Relaxed structures: H6AlO4Br

In H6AlO4Br, one Br atom in 4 was replaced by S, Cl or Te. All runs used one cell of 48 atoms, in which the atoms and the lattice relaxed.

H6AlO4Br (C2/c), relaxed in HSE06:
{"group": "C2/c", "cell": {"a": 9.094, "b": 13.628, "c": 5.178, "beta": 122.96}, "sites": [["Al", "4e", 0, 0.0485, 0.25], ["Br", "4e", 0, 0.3388, 0.75], ["H", "8f", 0.0884, 0.2109, 0.1104], ["H", "8f", 0.2357, 0.0728, 0.8226], ["H", "8f", 0.2441, 0.353, 0.7093], ["O", "8f", 0.1311, 0.0383, 0.6739], ["O", "8f", 0.1436, 0.1595, 0.2665]]}

H6AlO4Br (C2/c), relaxed in PBEsol:
{"group": "C2/c", "cell": {"a": 8.979, "b": 13.461, "c": 5.178, "beta": 123.77}, "sites": [["Al", "4e", 0, 0.0494, 0.25], ["Br", "4e", 0, 0.3377, 0.75], ["H", "8f", 0.0872, 0.2137, 0.1062], ["H", "8f", 0.2396, 0.3524, 0.71], ["H", "8f", 0.2416, 0.0755, 0.8342], ["O", "8f", 0.1353, 0.0385, 0.6791], ["O", "8f", 0.146, 0.1617, 0.27]]}

H6AlO4Br (C2/c), relaxed in r2SCAN:
{"group": "C2/c", "cell": {"a": 9.092, "b": 13.465, "c": 5.163, "beta": 123.26}, "sites": [["Al", "4e", 0, 0.0491, 0.25], ["Br", "4e", 0, 0.3395, 0.75], ["H", "8f", 0.09, 0.2127, 0.1125], ["H", "8f", 0.2366, 0.0743, 0.8274], ["H", "8f", 0.2425, 0.3527, 0.7031], ["O", "8f", 0.1316, 0.0391, 0.6769], ["O", "8f", 0.1449, 0.1609, 0.2717]]}

H6AlO4Br (C2/c), relaxed in r2SCAN+D3(BJ):
{"group": "C2/c", "cell": {"a": 9.064, "b": 13.298, "c": 5.144, "beta": 123.42}, "sites": [["Al", "4e", 0, 0.0497, 0.25], ["Br", "4e", 0, 0.3416, 0.75], ["H", "8f", 0.0908, 0.2146, 0.1125], ["H", "8f", 0.2384, 0.0746, 0.8306], ["H", "8f", 0.2413, 0.3519, 0.7009], ["O", "8f", 0.1321, 0.0397, 0.6785], ["O", "8f", 0.1457, 0.1624, 0.2734]]}

S substituting for Br in H6AlO4Br (C2/c), 1 in 4, spin-polarized, relaxed in HSE06:
{"group": "C2", "cell": {"a": 9.478, "b": 13.366, "c": 9.038, "beta": 111.92}, "sites": [["Al", "2a", 0, 0.4227, 0], ["Al", "2b", 0, 0.9263, 0.5], ["Al", "4c", 0.2484, 0.8256, 0.7497], ["Br", "2b", 0, 0.5318, 0.5], ["Br", "4c", 0.2482, 0.7184, 0.2483], ["H", "4c", 0.0164, 0.5221, 0.7618], ["H", "4c", 0.0169, 0.0277, 0.2591], ["H", "4c", 0.0311, 0.3004, 0.7966], ["H", "4c", 0.0338, 0.8033, 0.2974], ["H", "4c", 0.0712, 0.588, 0.1596], ["H", "4c", 0.0715, 0.0903, 0.6592], ["H", "4c", 0.1753, 0.6618, 0.5868], ["H", "4c", 0.1968, 0.1527, 0.1026], ["H", "4c", 0.2173, 0.4483, 0.453], ["H", "4c", 0.2185, 0.9534, 0.9482], ["H", "4c", 0.2333, 0.724, 0.9882], ["H", "4c", 0.2338, 0.2269, 0.4889], ["O", "4c", 0.0058, 0.5356, 0.8631], ["O", "4c", 0.0062, 0.0386, 0.3619], ["O", "4c", 0.0391, 0.8371, 0.67], ["O", "4c", "1/24", 0.3342, 0.1704], ["O", "4c", 0.2098, 0.9156, 0.5811], ["O", "4c", 0.2101, 0.4123, 0.077], ["O", "4c", 0.2388, 0.7116, 0.8842], ["O", "4c", 0.2464, 0.2135, 0.3886], ["S", "2a", 0, 0.0365, 0]]}

S substituting for Br in H6AlO4Br (C2/c), 1 in 4, spin-polarized, relaxed in PBEsol:
{"group": "C2", "cell": {"a": 9.305, "b": 13.164, "c": 8.93, "beta": 110.74}, "sites": [["Al", "2a", 0, 0.4237, 0], ["Al", "2b", 0, 0.9272, 0.5], ["Al", "4c", 0.2485, 0.8243, 0.75], ["Br", "2b", 0, 0.5315, 0.5], ["Br", "4c", 0.2483, 0.7183, 0.2483], ["H", "4c", 0.0164, 0.5228, 0.7574], ["H", "4c", 0.0176, 0.0298, 0.2543], ["H", "4c", 0.0375, 0.2974, 0.7974], ["H", "4c", 0.0402, 0.8009, 0.2966], ["H", "4c", 0.0734, 0.0935, 0.6595], ["H", "4c", 0.0736, 0.5913, 0.1608], ["H", "4c", 0.1733, 0.6583, 0.5862], ["H", "4c", 0.1934, 0.1485, 0.1003], ["H", "4c", 0.2109, 0.4504, 0.4529], ["H", "4c", 0.2126, 0.9574, 0.9462], ["H", "4c", 0.2338, 0.7229, 0.9927], ["H", "4c", 0.234, 0.2259, 0.4934], ["O", "4c", 0.0073, 0.538, 0.8625], ["O", "4c", 0.0081, 0.041, 0.3613], ["O", "4c", 0.0364, 0.8364, 0.6713], ["O", "4c", 0.039, 0.3338, 0.1716], ["O", "4c", 0.2125, 0.9159, 0.5802], ["O", "4c", 0.2132, 0.4124, 0.075], ["O", "4c", 0.2376, 0.7086, 0.885], ["O", "4c", 0.2446, 0.2108, 0.3891], ["S", "2a", 0, 0.0403, 0]]}

S substituting for Br in H6AlO4Br (C2/c), 1 in 4, spin-polarized, relaxed in r2SCAN:
{"group": "C2", "cell": {"a": 9.438, "b": 13.15, "c": 9.042, "beta": 112.01}, "sites": [["Al", "2a", 0, 0.423, 0], ["Al", "2b", 0, 0.9275, 0.5], ["Al", "4c", 0.2481, 0.8246, 0.7496], ["Br", "2b", 0, 0.529, 0.5], ["Br", "4c", 0.2475, 0.721, 0.2472], ["H", "4c", 0.0184, 0.5224, 0.763], ["H", "4c", 0.0192, 0.0296, 0.2604], ["H", "4c", 0.0327, 0.2977, 0.7988], ["H", "4c", 0.0359, 0.8029, 0.2977], ["H", "4c", 0.0708, 0.5902, 0.1604], ["H", "4c", 0.0709, 0.0934, 0.6594], ["H", "4c", 0.1749, 0.6593, 0.5852], ["H", "4c", 0.1981, 0.1491, 0.1027], ["H", "4c", 0.2154, 0.449, 0.4524], ["H", "4c", 0.2168, 0.9553, 0.9463], ["H", "4c", 0.2306, 0.7227, 0.9862], ["H", "4c", 0.2327, 0.2262, 0.4887], ["O", "4c", 0.0074, 0.537, 0.8641], ["O", "4c", 0.0082, 0.0411, 0.3631], ["O", "4c", 0.0377, 0.8365, 0.6689], ["O", "4c", 0.041, 0.3328, 0.1697], ["O", "4c", 0.2109, 0.9172, 0.5828], ["O", "4c", 0.2113, 0.4126, 0.0772], ["O", "4c", 0.2362, 0.7091, 0.8822], ["O", "4c", 0.2456, 0.2117, 0.3886], ["S", "2a", 0, 0.0375, 0]]}

S substituting for Br in H6AlO4Br (C2/c), 1 in 4, spin-polarized, relaxed in r2SCAN+D3(BJ):
{"group": "C2", "cell": {"a": 9.511, "b": 12.788, "c": 8.997, "beta": 112.45}, "sites": [["Al", "2a", 0, 0.4241, 0], ["Al", "2b", 0, 0.9293, 0.5], ["Al", "4c", 0.2478, 0.8231, 0.7495], ["Br", "2b", 0, 0.5206, 0.5], ["Br", "4c", 0.2473, 0.729, 0.2468], ["H", "4c", 0.0146, 0.5251, 0.7606], ["H", "4c", 0.0165, 0.0324, 0.2583], ["H", "4c", 0.0303, 0.2984, 0.7941], ["H", "4c", 0.034, 0.8037, 0.2939], ["H", "4c", 0.0739, 0.5949, 0.1626], ["H", "4c", 0.0742, 0.0981, 0.6625], ["H", "4c", 0.1711, 0.6547, 0.5822], ["H", "4c", 0.1959, 0.1437, 0.1013], ["H", "4c", 0.2178, 0.4479, 0.457], ["H", "4c", 0.2182, 0.9551, 0.9503], ["H", "4c", 0.2334, 0.7196, 0.9878], ["H", "4c", 0.2356, 0.2229, 0.4909], ["O", "4c", 0.0047, 0.5408, 0.8624], ["O", "4c", 0.0059, 0.0453, 0.3615], ["O", "4c", 0.0387, 0.8353, 0.6695], ["O", "4c", 0.0425, 0.331, 0.1703], ["O", "4c", 0.2097, 0.919, 0.5826], ["O", "4c", 0.21, 0.4136, 0.0762], ["O", "4c", 0.2378, 0.705, 0.8831], ["O", "4c", 0.2486, 0.2077, 0.3906], ["S", "2a", 0, 0.0332, 0]]}

Cl substituting for Br in H6AlO4Br (C2/c), 1 in 4, relaxed in HSE06:
{"group": "C2", "cell": {"a": 9.308, "b": 13.551, "c": 9.022, "beta": 111.27}, "sites": [["Al", "2a", 0, 0.4251, 0], ["Al", "2b", 0, 0.9226, 0.5], ["Al", "4c", 0.249, 0.3258, 0.2492], ["Br", "2b", 0, 0.5364, 0.5], ["Br", "4c", 0.2493, 0.2143, 0.7502], ["Cl", "2a", 0, 0.0428, 0], ["H", "4c", 0.021, 0.0214, 0.2607], ["H", "4c", 0.0216, 0.523, 0.7638], ["H", "4c", 0.0361, 0.7998, 0.2994], ["H", "4c", 0.0381, 0.303, 0.8005], ["H", "4c", 0.0691, 0.0859, 0.6609], ["H", "4c", 0.0696, 0.5877, 0.1589], ["H", "4c", 0.1731, 0.1627, 0.0888], ["H", "4c", 0.1833, 0.6632, 0.5918], ["H", "4c", 0.2122, 0.9492, 0.9498], ["H", "4c", 0.2135, 0.4482, 0.4504], ["H", "4c", 0.2272, 0.2284, 0.4864], ["H", "4c", 0.2324, 0.7257, 0.9872], ["O", "4c", 0.0085, 0.0339, 0.3615], ["O", "4c", 0.0092, 0.5364, 0.8645], ["O", "4c", 0.0371, 0.3383, 0.1703], ["O", "4c", 0.0385, 0.8349, 0.6702], ["O", "4c", 0.2121, 0.9127, 0.5796], ["O", "4c", 0.213, 0.414, 0.08], ["O", "4c", 0.2384, 0.2147, 0.3852], ["O", "4c", 0.2468, 0.7133, 0.8872]]}

Cl substituting for Br in H6AlO4Br (C2/c), 1 in 4, relaxed in r2SCAN:
{"group": "C2", "cell": {"a": 9.242, "b": 13.404, "c": 9.018, "beta": 111.21}, "sites": [["Al", "2a", 0, 0.4258, 0], ["Al", "2b", 0, 0.9228, 0.5], ["Al", "4c", 0.2488, 0.3254, 0.2491], ["Br", "2b", 0, 0.536, 0.5], ["Br", "4c", 0.2491, 0.2149, 0.75], ["Cl", "2a", 0, 0.0415, 0], ["H", "4c", 0.023, 0.0217, 0.2614], ["H", "4c", 0.0237, 0.524, 0.7645], ["H", "4c", 0.0383, 0.7984, 0.3005], ["H", "4c", 0.0405, 0.3018, 0.802], ["H", "4c", 0.068, 0.0873, 0.6605], ["H", "4c", 0.0685, 0.5897, 0.1586], ["H", "4c", 0.1736, 0.1611, 0.0887], ["H", "4c", 0.1849, 0.6614, 0.5926], ["H", "4c", 0.2097, 0.9506, 0.9487], ["H", "4c", 0.2111, 0.4495, 0.4492], ["H", "4c", 0.2245, 0.2278, 0.4852], ["H", "4c", 0.2308, 0.7251, 0.9868], ["O", "4c", 0.0106, 0.0347, 0.3627], ["O", "4c", 0.0115, 0.5378, 0.8656], ["O", "4c", 0.0355, 0.3377, 0.169], ["O", "4c", 0.0372, 0.834, 0.6693], ["O", "4c", 0.2135, 0.9135, 0.5806], ["O", "4c", 0.2146, 0.4149, 0.0808], ["O", "4c", 0.2356, 0.2135, 0.3837], ["O", "4c", 0.2451, 0.7123, 0.8865]]}

Cl substituting for Br in H6AlO4Br (C2/c), 1 in 4, relaxed in r2SCAN+D3(BJ):
{"group": "C2", "cell": {"a": 9.199, "b": 13.23, "c": 8.984, "beta": 111.16}, "sites": [["Al", "2a", 0, 0.4266, 0], ["Al", "2b", 0, 0.9233, 0.5], ["Al", "4c", 0.2488, 0.3249, 0.2489], ["Br", "2b", 0, 0.5334, 0.5], ["Br", "4c", 0.2483, 0.2172, 0.7494], ["Cl", "2a", 0, 0.0389, 0], ["H", "4c", 0.0234, 0.0224, 0.2609], ["H", "4c", 0.0244, 0.5253, 0.7642], ["H", "4c", 0.0395, 0.7976, 0.3003], ["H", "4c", 0.0416, 0.3015, 0.8017], ["H", "4c", 0.0685, 0.0892, 0.6615], ["H", "4c", 0.069, 0.5919, 0.1594], ["H", "4c", 0.173, 0.1591, 0.0878], ["H", "4c", 0.1848, 0.6594, 0.5919], ["H", "4c", 0.2083, 0.9513, 0.9491], ["H", "4c", 0.21, 0.45, 0.4495], ["H", "4c", 0.2236, 0.2267, 0.4853], ["H", "4c", 0.2304, 0.7239, 0.9874], ["O", "4c", 0.0109, 0.0361, 0.3623], ["O", "4c", 0.0118, 0.5397, 0.8655], ["O", "4c", 0.035, 0.3374, 0.1689], ["O", "4c", 0.0367, 0.8332, 0.6692], ["O", "4c", 0.2141, 0.914, 0.5807], ["O", "4c", 0.2152, 0.4156, 0.0808], ["O", "4c", 0.2349, 0.2119, 0.3836], ["O", "4c", 0.2451, 0.7107, 0.8869]]}

Te substituting for Br in H6AlO4Br (C2/c), 1 in 4, spin-polarized, relaxed in HSE06:
{"group": "C2", "cell": {"a": 9.648, "b": 13.45, "c": 9.252, "beta": 113.27}, "sites": [["Al", "2a", 0, 0.4195, 0], ["Al", "2b", 0, 0.9287, 0.5], ["Al", "4c", 0.2466, 0.8263, 0.7478], ["Br", "2b", 0, 0.5323, 0.5], ["Br", "4c", 0.2457, 0.7175, 0.2473], ["H", "4c", 0.0155, 0.519, 0.7659], ["H", "4c", 0.0178, 0.0288, 0.2701], ["H", "4c", 0.0265, 0.2977, 0.7986], ["H", "4c", 0.0323, 0.807, 0.3018], ["H", "4c", 0.0712, 0.5848, 0.1596], ["H", "4c", 0.0722, 0.0915, 0.655], ["H", "4c", 0.1701, 0.6627, 0.5846], ["H", "4c", 0.2156, 0.1533, 0.1105], ["H", "4c", 0.2192, 0.4482, 0.4497], ["H", "4c", 0.2237, 0.9527, 0.944], ["H", "4c", 0.2274, 0.7284, 0.982], ["H", "4c", 0.2378, 0.227, 0.4858], ["O", "4c", 0.0047, 0.5323, 0.8643], ["O", "4c", 0.0067, 0.0411, 0.3695], ["O", "4c", 0.0392, 0.8406, 0.6671], ["O", "4c", 0.0441, 0.331, 0.1685], ["O", "4c", 0.2071, 0.4107, 0.0796], ["O", "4c", 0.2091, 0.9167, 0.5837], ["O", "4c", 0.2282, 0.7149, 0.8788], ["O", "4c", 0.2474, 0.7146, 0.6108], ["Te", "2a", 0, 0.0258, 0]]}

Te substituting for Br in H6AlO4Br (C2/c), 1 in 4, spin-polarized, relaxed in PBEsol:
{"group": "C2", "cell": {"a": 9.457, "b": 13.2, "c": 9.136, "beta": 112.03}, "sites": [["Al", "2a", 0, 0.4196, 0], ["Al", "2b", 0, 0.9309, 0.5], ["Al", "4c", 0.2455, 0.8248, 0.7478], ["Br", "2b", 0, 0.529, 0.5], ["Br", "4c", 0.2444, 0.7186, 0.2469], ["H", "4c", 0.0147, 0.5186, 0.7609], ["H", "4c", 0.0198, 0.0321, 0.2664], ["H", "4c", 0.0321, 0.2938, 0.7981], ["H", "4c", 0.04, 0.8057, 0.3011], ["H", "4c", 0.0733, 0.5879, 0.1611], ["H", "4c", 0.0744, 0.0961, 0.6556], ["H", "4c", 0.1662, 0.6583, 0.5832], ["H", "4c", 0.2123, 0.4495, 0.4503], ["H", "4c", 0.2166, 0.1486, 0.109], ["H", "4c", 0.2184, 0.9565, 0.9431], ["H", "4c", 0.2248, 0.7276, 0.9855], ["H", "4c", 0.24, 0.2254, 0.4914], ["O", "4c", 0.006, 0.534, 0.8632], ["O", "4c", 0.0094, 0.0455, 0.3698], ["O", "4c", 0.0352, 0.8412, 0.6684], ["O", "4c", 0.0421, 0.3288, 0.1694], ["O", "4c", 0.2101, 0.4102, 0.0771], ["O", "4c", 0.2121, 0.9181, 0.5841], ["O", "4c", 0.2229, 0.712, 0.8785], ["O", "4c", 0.2468, 0.7115, 0.6093], ["Te", "2a", 0, 0.0307, 0]]}

Te substituting for Br in H6AlO4Br (C2/c), 1 in 4, spin-polarized, relaxed in r2SCAN:
{"group": "C2", "cell": {"a": 9.607, "b": 13.182, "c": 9.247, "beta": 113.32}, "sites": [["Al", "2a", 0, 0.4192, 0], ["Al", "2b", 0, 0.931, 0.5], ["Al", "4c", 0.2458, 0.8251, 0.7471], ["Br", "2b", 0, 0.5274, 0.5], ["Br", "4c", 0.243, 0.7212, 0.2449], ["H", "4c", 0.0172, 0.5188, 0.7667], ["H", "4c", 0.0199, 0.0318, 0.2707], ["H", "4c", 0.0278, 0.2949, 0.7992], ["H", "4c", 0.0348, 0.8072, 0.3021], ["H", "4c", 0.0702, 0.5872, 0.1602], ["H", "4c", 0.0724, 0.0958, 0.656], ["H", "4c", 0.1687, 0.6596, 0.5822], ["H", "4c", 0.2173, 0.4493, 0.4495], ["H", "4c", 0.2184, 0.1488, 0.1116], ["H", "4c", 0.2223, 0.9545, 0.9424], ["H", "4c", 0.2229, 0.7265, 0.9785], ["H", "4c", 0.2384, 0.226, 0.4872], ["O", "4c", 0.0066, 0.5336, 0.8653], ["O", "4c", 0.0086, 0.0452, 0.3704], ["O", "4c", 0.0375, 0.8407, 0.666], ["O", "4c", 0.0436, 0.3286, 0.1681], ["O", "4c", 0.208, 0.4105, 0.0797], ["O", "4c", 0.2103, 0.919, 0.5854], ["O", "4c", 0.2242, 0.7118, 0.8755], ["O", "4c", 0.2468, 0.7125, 0.6095], ["Te", "2a", 0, 0.0254, 0]]}

Te substituting for Br in H6AlO4Br (C2/c), 1 in 4, spin-polarized, relaxed in r2SCAN+D3(BJ):
{"group": "C2", "cell": {"a": 9.614, "b": 12.895, "c": 9.204, "beta": 113.49}, "sites": [["Al", "2a", 0, 0.4194, 0], ["Al", "2b", 0, 0.933, 0.5], ["Al", "4c", 0.2452, 0.824, 0.7467], ["Br", "2b", 0, 0.5211, 0.5], ["Br", "4c", 0.242, 0.7266, 0.2438], ["H", "4c", 0.015, 0.5196, 0.7649], ["H", "4c", 0.0192, 0.0348, 0.2697], ["H", "4c", 0.027, 0.2941, 0.7965], ["H", "4c", 0.0349, 0.8083, 0.2998], ["H", "4c", 0.0715, 0.5902, 0.1616], ["H", "4c", 0.0743, 0.1002, 0.658], ["H", "4c", 0.1657, 0.6561, 0.5794], ["H", "4c", 0.2179, 0.4488, 0.4525], ["H", "4c", 0.2192, 0.1441, 0.1116], ["H", "4c", 0.2226, 0.9547, 0.9445], ["H", "4c", 0.2231, 0.7245, 0.9788], ["H", "4c", 0.2406, 0.2238, 0.4897], ["O", "4c", 0.0056, 0.5356, 0.8642], ["O", "4c", 0.0081, 0.0494, 0.3697], ["O", "4c", 0.0372, 0.8405, 0.666], ["O", "4c", 0.0443, 0.3265, 0.1685], ["O", "4c", 0.2077, 0.4107, 0.0789], ["O", "4c", 0.2102, 0.921, 0.5858], ["O", "4c", 0.2233, 0.7087, 0.8751], ["O", "4c", 0.2444, 0.7098, 0.6072], ["Te", "2a", 0, 0.022, 0]]}
